Crystal record: ScLaAl2Si2 (P-3m1)

ScLaAl2Si2 was built from CaLaAl2Si2 (P-3m1) by replacing Ca by Sc.

How was it computed?
Our DFT code relaxed the cell in r2SCAN, with our DFT code's soft PAW datasets, plane waves to 500 eV, Gaussian smearing of 0.1 eV. A copy was also relaxed with the hybrid HSE06 (our DFT code).

Computing times, on virtual CPUs of a shared AMD EPYC server
Method | k-points | One run
r2SCAN (our DFT code) | 10×10×4 | 36 s on 1 CPU
LAK (VASP) | 10×10×4 | not given
TM (VASP) | 10×10×4 | not given
HSE06 (our DFT code) | 8×8×3 | 40 s on 2 CPUs
One run is the wall time to compute the 6-atom cell from scratch, at fixed geometry with those k-points, plus any analysis of its bands, orbitals and charges, which differs between methods.

The plasma energy is the unscreened one, from the bands' slopes on the Fermi surface, which was sampled on a fine grid of its own, and not on the k-mesh. It is not the plasmon's energy, which is shifted by transitions between bands. Among metals that have been measured, Drude fits to optical data mostly come within 10% of such values for simple and noble metals. They are up to about 40% lower for transition metals and their compounds, and lower still for strongly correlated ones. The mean over directions is a root mean square. The resistivity is only the part that phonons cause in a perfect, ordered crystal, by the Boltzmann equation with harmonic phonons and no thermal expansion. In tests, half of 74 compounds measured 1.1 to 2 times r2SCAN's value, or 1.2 to 2.1 times PBEsol's, in part from their defects. A quarter measured more, carbides often several times as much, and a few about a third less than was computed. The mean over directions is the inverse of the mean conductivity, and is near a polycrystal's value. HSE06 tends to make a metal's bands too wide and its moments too large, so a GGA is often nearer to measurement.

Where are the atoms?
The crystal is trigonal (P-3m1). Its primitive cell in extended XYZ format, in Å:
6
Lattice="4.1682 0 0 -2.0841 3.6098 0 0 0 8.1355" pbc="T T T"
Al 0 2.407 1.867
Al 2.084 1.203 6.268
Si 0 2.407 6.363
Si 2.084 1.203 1.773
Sc 0 0 0
La 0 0 4.068

What does the calculation predict?
Formation energy (eV/atom): r2SCAN gives −0.593, HSE06 gives −0.610
Volume per atom (Å³): r2SCAN gives 20.40, HSE06 gives 20.20
Resistivity from phonons at 300 K (mean over directions), in μΩ cm: r2SCAN gives 28.3
Drude plasma energy (mean over directions), in eV: r2SCAN gives 2.95

It has no band gap in r2SCAN. It has none in HSE06 either.

What is known of its stability?
At 0 K, r2SCAN finds no imaginary vibration in a supercell of 192 atoms.